Orthorhombic YGaSe2H2 from first principles

The starting structure is that of YSeH (P-6m2), with half of the Y replaced by Ga in one ordered arrangement.

How was it computed?
PBEsol: plane-wave DFT (GPAW), gave the structure
PET-MAD-S 1.6: machine-learned potential, relaxed for itself

Computing times, on virtual CPUs of a shared server
Method | k-points | One run
PBEsol (GPAW) | 10×9×6 | 90 s on 2 CPUs
PET-MAD-S 1.6 | n/a | under 1 s on 1 CPU
One run is the wall time to compute the 6-atom cell from scratch, at fixed geometry with those k-points, plus any analysis of its bands, orbitals and charges, which differs between methods.

A machine-learned potential finds that this structure, once disturbed, distorts and gains at least 278 meV per atom. The density of states is a broadened average over interpolated bands, and can be 20% or more from the value at the Fermi level itself.

Where are the atoms?
The crystal is orthorhombic (Pmm2). Its primitive cell in extended XYZ format, in Å:
6
Lattice="3.6386 0 0 0 3.8894 0 0 0 6.4598" pbc="T T T"
H 0 0 4.458
H 1.819 0 0.764
Ga 0 0 6.356
Se 1.819 1.945 5.465
Se 0 1.945 2.288
Y 1.819 0 3.278

What is known of its stability?
At 0 K, PET-MAD-S 1.6 finds it unstable, with imaginary vibration at the zone centre (down to 740i cm⁻¹).

What does the calculation predict?
Property | PBEsol | PET-MAD-S 1.6
Formation energy (eV/atom) | −0.558 | −0.610
Volume per atom (Å³) | 15.24 | 15.54
Density of states at E_F (states/eV per atom) | 0.45 | n/a

It has no band gap in PBEsol.